Relaxed structures: Ni6In2BiSb

One point defect at a time was put into Ni6In2BiSb: Ni vacancy (next to 2 Bi, 3 In, 5 Ni and 1 Sb); In vacancy (site 1 of 2); In vacancy (site 2 of 2). The perfect cell has 30 atoms. Its lattice was held, and the atoms relaxed.

Ni6In2BiSb (P2), relaxed in PBEsol:
{"group": "P2", "cell": {"a": 4.159, "b": 7.303, "c": 5.128, "beta": 90.0}, "sites": [["Bi", "1b", 0, 0.1683, 0.5], ["In", "1a", 0, 0.5022, 0], ["In", "1c", 0.5, 0, 0], ["Ni", "1b", 0, 0.5056, 0.5], ["Ni", "1d", 0.5, 0.9896, 0.5], ["Ni", "2e", 0.0002, 0.8269, 0.7472], ["Ni", "2e", 0.4998, 0.3412, 0.2501], ["Sb", "1d", 0.5, 0.6648, 0.5]]}

A neutral Ni vacancy (next to 2 Bi, 3 In, 5 Ni and 1 Sb) in Ni6In2BiSb (P2), 30-atom cell, relaxed in PBEsol:
29
Lattice="-4.159 -5.1283 0 0 0 -7.3033 8.318 -5.1283 0" pbc="T T T"
Ni 2.128 -7.676 -7.265
Ni 2.018 -2.528 -7.278
Ni 6.246 -7.672 -7.158
In -2.098 -5.123 -7.207
Ni 4.165 -8.938 -6.024
Ni 0.009 -6.42 -6.041
Ni 4.159 -6.414 -6.049
Ni -0.008 -3.823 -6.037
Ni 4.166 -3.829 -6.046
Ni -0.009 -1.293 -6.04
Sb 2.051 -7.681 -4.884
Sb 2.111 -2.631 -4.895
Sb 6.236 -7.554 -4.795
Ni 4.118 -7.693 -3.714
In -4.07 -5.112 -3.653
In -0.07 -5.124 -3.675
Ni 0.044 -2.551 -3.726
Ni 4.157 -2.562 -3.665
In 4.149 -5.124 -3.648
Ni 2.107 -8.962 -2.497
Ni 2.079 -6.428 -2.489
Ni 6.251 -6.361 -2.492
Ni 2.042 -3.914 -2.498
Ni 2.071 -1.414 -2.484
Bi 4.229 -7.728 -1.254
Bi -0.075 -2.643 -1.271
Bi 4.157 -2.571 -1.203
In 2.093 -5.121 -0.016
In 6.25 -5.116 -0.008

A neutral In vacancy (site 1 of 2) in Ni6In2BiSb (P2), 30-atom cell, relaxed in PBEsol:
29
Lattice="-4.159 -5.1283 0 0 0 -7.3033 8.318 -5.1283 0" pbc="T T T"
Ni 6.208 -7.625 -7.264
Ni 2.11 -2.631 -7.264
Ni 0.167 -3.802 -6.059
Ni -0.167 -1.327 -6.059
Ni 3.992 -8.999 -5.972
Ni 0.167 -6.386 -5.972
Ni 4.158 -6.483 -5.937
Ni 4.16 -3.773 -5.937
Sb 2.08 -7.692 -4.854
Sb -2.108 -2.984 -4.944
Sb 2.108 -2.145 -4.944
Ni 0 -2.564 -3.764
In 8.036 -5.18 -3.743
In 0.282 -5.076 -3.743
Ni 4.188 -7.692 -3.614
In 4.159 -5.128 -3.581
Ni 4.13 -2.564 -3.614
Ni -1.987 -3.888 -2.621
Ni 1.987 -1.24 -2.621
Ni 6.157 -6.482 -2.416
Ni 2.173 -6.446 -2.435
Ni 2.161 -3.774 -2.416
Ni 6.145 -3.811 -2.435
Bi 4.235 -8.432 -1.179
Bi -0.076 -6.953 -1.179
Bi 0 -2.564 -1.242
Ni 2.08 -7.692 -0.023
In 2.381 -5.12 -0.031
In 5.937 -5.137 -0.031

A neutral In vacancy (site 2 of 2) in Ni6In2BiSb (P2), 30-atom cell, relaxed in PBEsol:
29
Lattice="-4.159 -5.1283 0 0 0 -7.3033 8.318 -5.1283 0" pbc="T T T"
Ni 2.198 -7.731 -7.258
In 2.08 -5.128 -7.298
Ni -2.08 -2.564 -7.263
Ni 1.961 -2.526 -7.258
Ni 4.26 -8.987 -6.051
Ni -0.101 -1.27 -6.051
Ni 4.024 -6.497 -5.958
Ni 0.164 -6.442 -5.986
Ni 0.135 -3.76 -5.958
Ni 3.995 -3.815 -5.986
Sb 2.088 -8.283 -4.888
Sb 2.071 -1.974 -4.888
Sb -2.08 -2.564 -4.83
Ni 4.088 -7.705 -3.689
Ni 0.071 -2.551 -3.689
Ni 4.159 -2.564 -3.733
In 3.897 -5.158 -3.64
In 0.262 -5.098 -3.64
Ni 5.982 -6.468 -2.497
Ni -1.901 -6.338 -2.472
Ni 6.06 -3.919 -2.472
Ni -1.823 -3.788 -2.497
Ni 2.099 -6.514 -2.359
Ni 2.06 -3.742 -2.359
Bi 4.203 -8.478 -1.322
Bi -0.044 -1.778 -1.322
Bi 4.159 -2.564 -1.189
In 5.692 -5.21 -0.141
In -1.533 -5.046 -0.141
